Relaxed structures: WAg

In WAg, every Ag atom was replaced by Al or Cu. Each began in the structure of WAg, and the atoms and the lattice relaxed within its symmetry.

WCu (Cmmm), held on the lattice of WAg, relaxed in PBEsol (GPAW):
{"group": "Cmmm", "cell": {"a": 3.026, "b": 4.385, "c": 4.853}, "sites": [["Cu", "2c", 0, 0.5, 0.5], ["W", "2a", 0, 0, 0]]}
